Orthorhombic MgGeSe3 from first principles

This crystal was built from MgSiO3 (Pnma) by replacing Si by Ge, then replacing O by Se.

Method
VASP relaxed the cell in r2SCAN, with PBE PAW potentials (Mg, Ge_d, Se), a 520 eV cutoff, Gaussian smearing of 0.1 eV. That geometry also served for the hybrid HSE06 (VASP) and LAK (VASP). A copy was also relaxed with PBEsol (VASP).

Computing times, on virtual CPUs of a shared Intel Xeon server
Method | k-points | One run
r2SCAN (VASP) | 5×3×5 | 3.5 min on 4 CPUs
PBEsol (VASP) | 5×3×5 | 2.9 min on 2 CPUs
LAK (VASP) | 5×3×5 | 8.7 min on 2 CPUs
HSE06 (VASP) | 3×2×3 | 14 min on 16 CPUs
One run is the wall time to compute the 20-atom cell from scratch, at fixed geometry with those k-points, plus any analysis of its bands, orbitals and charges, which differs between methods.

A machine-learned potential finds that this structure, once disturbed, distorts and gains at least 131 meV per atom. Optical values are for the mean permittivity over polarisations, from direct transitions, broadened by 0.1 eV or more, and lack excitons, local fields and phonons. They have a k-mesh of their own (8×4×8), which can leave them a few per cent off. The onset of absorption is not the band gap. In tests on known crystals, it was typically 23% too low in PBEsol and 8% too low in r2SCAN. In tests on known crystals, the index and extinction at 193 nm were typically 0.1 off, and at times 0.6. A method whose gap is too narrow can find absorption in a crystal that is really transparent at that wavelength. The density of states is a broadened average over interpolated bands, and can be 20% or more from the value at the Fermi level itself.

Structure
The crystal is orthorhombic, Pnma (No. 62), with a = 6.814 Å, b = 9.872 Å, c = 6.496 Å. Its sites are Se 4c (0.059, 3/4, 0.147), 8d (0.305, 0.078, 0.189); Mg 4c (0.092, 1/4, 0.462); Ge 4a (0, 0, 0).

Properties
Band gap (eV): r2SCAN gives 0.05, HSE06 gives 0.34, PBEsol gives 0.00, LAK gives 0.23
Formation energy (eV/atom): r2SCAN gives −0.497, PBEsol gives −0.446
Volume per atom (Å³): r2SCAN gives 21.85, PBEsol gives 21.44
Onset of strong absorption (10 per μm), in eV: r2SCAN gives 0.86, LAK gives 1.05
Reflectance at 589 nm (%): r2SCAN gives 37.5, PBEsol gives 37.6, LAK gives 37.3
Refractive index at 589 nm: r2SCAN gives 2.74, PBEsol gives 2.67, LAK gives 2.99
Extinction coefficient at 193 nm: r2SCAN gives 2.07, PBEsol gives 2.20, LAK gives 1.98
Density of states within 0.4 eV of E_F (states/eV per atom): PBEsol gives 0.35

The r2SCAN gap is so narrow that the bands may be crossed or inverted. The machine-learned potential MACE-MPA-0 has no result, as it relaxes the crystal to another structure.